Relaxed structures: WSi

A uniaxial stress strained WSi along [111]. Positive strain is tensile. The atoms and the rest of the lattice relaxed, so that the only stress is the imposed one.

WSi (P213), relaxed in LDA (GPAW):
{"group": "P2_13", "cell": {"a": 4.821}, "sites": [["Si", "4a", 0.0976, 0.5976, 0.9024], ["W", "4a", 0.1125, 0.1125, 0.1125]]}

WSi (P213), +1.5% uniaxial strain along [111], relaxed in r2SCAN (VASP):
{"group": "R3", "cell": {"a": 6.851, "c": 8.549}, "sites": [["Si", "3a", 0, 0, 0.598], ["Si", "9b", 0.1028, 0.3998, 0.8011], ["W", "3a", 0, 0, 0.8857], ["W", "9b", 0.0155, 0.758, 0.371]]}

WSi (P213), +1.5% uniaxial strain along [111], relaxed in PBEsol (VASP):
{"group": "R3", "cell": {"a": 6.831, "c": 8.525}, "sites": [["Si", "3a", 0, 0, 0.5981], ["Si", "9b", 0.1027, 0.3998, 0.8011], ["W", "3a", 0, 0, 0.8867], ["W", "9b", 0.0167, 0.7587, 0.3706]]}

WSi (P213), +3% uniaxial strain along [111], relaxed in r2SCAN (VASP):
{"group": "R3", "cell": {"a": 6.827, "c": 8.675}, "sites": [["Si", "3a", 0, 0, 0.598], ["Si", "9b", 0.1039, 0.401, 0.8016], ["W", "3a", 0, 0, 0.8847], ["W", "9b", 0.0156, 0.7584, 0.3708]]}

WSi (P213), +3% uniaxial strain along [111], relaxed in PBEsol (VASP):
{"group": "R3", "cell": {"a": 6.806, "c": 8.651}, "sites": [["Si", "3a", 0, 0, 0.5982], ["Si", "9b", 0.1039, 0.4009, 0.8016], ["W", "3a", 0, 0, 0.8859], ["W", "9b", 0.0167, 0.759, 0.3704]]}

WSi (P213), +4.5% uniaxial strain along [111], relaxed in r2SCAN (VASP):
{"group": "R3", "cell": {"a": 6.803, "c": 8.802}, "sites": [["Si", "3a", 0, 0, 0.598], ["Si", "9b", 0.105, 0.402, 0.8021], ["W", "3a", 0, 0, 0.8836], ["W", "9b", 0.0158, 0.7588, 0.3707]]}

WSi (P213), +4.5% uniaxial strain along [111], relaxed in PBEsol (VASP):
{"group": "R3", "cell": {"a": 6.782, "c": 8.777}, "sites": [["Si", "3a", 0, 0, 0.5982], ["Si", "9b", 0.1049, 0.4018, 0.8021], ["W", "3a", 0, 0, 0.8852], ["W", "9b", 0.0168, 0.7593, 0.3702]]}

WSi (P213), +4.5% uniaxial strain along [111], relaxed in LDA (GPAW):
{"group": "R3", "cell": {"a": 6.742, "c": 8.726}, "sites": [["Si", "3a", 0, 0, 0.5982], ["Si", "9b", 0.105, 0.4016, 0.8021], ["W", "3a", 0, 0, 0.8853], ["W", "9b", 0.0166, 0.7594, 0.3701]]}

WSi (P213), +4.5% uniaxial strain along [111], other dimensions held, relaxed in r2SCAN (VASP):
{"group": "R3", "cell": {"a": 6.877, "c": 8.802}, "sites": [["Si", "3a", 0, 0, 0.5978], ["Si", "9b", 0.1042, 0.4009, 0.8018], ["W", "3a", 0, 0, 0.883], ["W", "9b", 0.0146, 0.7581, 0.3713]]}

WSi (P213), +4.5% uniaxial strain along [111], other dimensions held, relaxed in PBEsol (VASP):
{"group": "R3", "cell": {"a": 6.857, "c": 8.777}, "sites": [["Si", "3a", 0, 0, 0.5981], ["Si", "9b", 0.1042, 0.4008, 0.8017], ["W", "3a", 0, 0, 0.8846], ["W", "9b", 0.0157, 0.7588, 0.3707]]}
